Hexagonal LiBaBi from first principles

This crystal was modelled from LiBaSb (P63/mmc) by replacing Sb by Bi.

Method
VASP relaxed the cell in PBEsol, with PBE PAW potentials (Li_sv, Ba_sv_GW, Bi_d), a 520 eV cutoff, Gaussian smearing of 0.02 eV. That geometry also served for G0W0@PBE (VASP).

Computing times, on virtual CPUs of a shared Intel Xeon server
Method | k-points | One run
PBEsol (VASP) | 6×6×3 | not given
MS2 (VASP) | 6×6×3 | not given
HSE06@PBE (GPAW) | 3×3×2 | 42 s on 2 CPUs
G0W0@PBE (VASP) | 3×3×1 | not given
One run is the wall time to compute the 6-atom cell from scratch, at fixed geometry with those k-points, plus any analysis of its bands, orbitals and charges, which differs between methods.

The G0W0@PBE k-mesh misses a band edge, which was reached by a step of 0.18 eV along the PBEsol bands. Spin-orbit coupling is left out of the properties listed below, though the crystal holds Bi. The thermal expansion is from quasi-harmonic theory to first order, for the perfect crystal. Against 85 measured crystals, PBEsol's mean coefficient was typically 8% off in insulators and 12% in metals, mostly too low, and one time in ten a quarter off or more. The phonons were computed in supercells, with k-meshes of their own. The learned potential's expansion is only a rough guide: typically 10% off PBEsol's, and at times a third or more.

Structure
The crystal is hexagonal (P63/mmc). Its primitive cell in fractional coordinates:
a, b, c = 4.972, 4.972, 8.997 Å; α, β, γ = 90°, 90°, 120°
Li 0.6667 0.3333 0.75
Li 0.3333 0.6667 0.25
Bi 0.6667 0.3333 0.25
Bi 0.3333 0.6667 0.75
Ba 0 0 0.5
Ba 0 0 0

Stability
At 0 K, PBEsol finds no imaginary vibration at the zone centre.

Properties
Band gap (eV): PBEsol gives 0.43, G0W0@PBE gives 0.86
Formation energy (eV/atom): PBEsol gives −0.878
Volume per atom (Å³): PBEsol gives 32.11
Mean linear thermal expansion coefficient at 300 K (10⁻⁶/K): PBEsol gives 14.2

In PBEsol the gap is indirect; the valence edge is mainly Bi p; the conduction edge is mainly Ba d.

Experiment
The measured lattice constant a is 4.9917 Å at 200 K (Ovchinnikov and Bobev, 2023), while PBEsol gives 4.972 Å. The measured lattice constant c is 9.079 Å at 200 K (Ovchinnikov and Bobev, 2023), while PBEsol gives 8.997 Å.